PtGaS (P21)

The starting structure is a calculated one from the Alexandria database (agm001008832).

We optimised the atoms and lattice with plane-wave r2SCAN in our DFT code, keeping the symmetry. We then ran the hybrid HSE06 (VASP) and OFR2 (VASP) on the result. For comparison we relaxed it with PBEsol (our DFT code).

Computing times, on virtual CPUs of a shared AMD EPYC server
Method | k-points | One run
r2SCAN (our DFT code) | 5×4×5 | 2.2 min on 1 CPU
r2SCAN (GPAW) | 5×4×5 | not given
PBEsol (our DFT code) | 5×4×5 | 62 s on 1 CPU
OFR2 (VASP) | 5×4×5 | not given
r2SCAN+SOC (our DFT code) | 5×4×5 | 2.4 min on 2 CPUs
HISS (our DFT code) | 3×2×3 | 90 s on 1 CPU
HSE06 (VASP) | 3×2×3 | not given
One run is the wall time to compute the 12-atom cell from scratch, at fixed geometry with those k-points, plus any analysis of its bands, orbitals and charges, which differs between methods.

Spin-orbit coupling is left out of the properties listed below, though the crystal holds Pt. The formation energy's elemental references include the S8 molecule. OFR2 is an orbital-free form of r2SCAN, made for metals, which takes the density's Laplacian in place of the kinetic energy density. OFR2 typically makes a semiconductor's gap 1.0 eV too narrow.

data_PtGaS
_symmetry_space_group_name_H-M 'P21'
_symmetry_Int_Tables_number 4
_cell_length_a 6.079
_cell_length_b 6.078
_cell_length_c 6.18
_cell_angle_alpha 90
_cell_angle_beta 114.57
_cell_angle_gamma 90
loop_
_atom_site_label
_atom_site_fract_x
_atom_site_fract_y
_atom_site_fract_z
S1 0.1696 0.6154 0.5547
S2 0.3515 0.1074 0.8663
Ga1 0.1623 0.8678 0.0589
Ga2 0.3481 0.3676 0.378
Pt1 0.2121 0.0003 0.4578
Pt2 0.2401 0.4983 0.9487

Band gap (eV): r2SCAN gives 0.35, HSE06 gives 0.61, PBEsol gives 0.20, OFR2 gives 0.26
Formation energy (eV/atom): r2SCAN gives −0.597, PBEsol gives −0.559
Volume per atom (Å³): r2SCAN gives 17.30, PBEsol gives 16.95
Bulk modulus (GPa): PBEsol gives 133
Harmonic-mean hole mass (m_e): r2SCAN gives 0.27
Shear modulus (GPa): PBEsol gives 65
Debye temperature from elasticity (K): PBEsol gives 334
Highest TO phonon at Γ (cm⁻¹): PBEsol gives 369

In r2SCAN the gap is indirect. The machine-learned potential MACE-MPA-0 has no result, as it relaxes the parent to another structure.

At 0 K, PBEsol finds no imaginary vibration at the zone centre.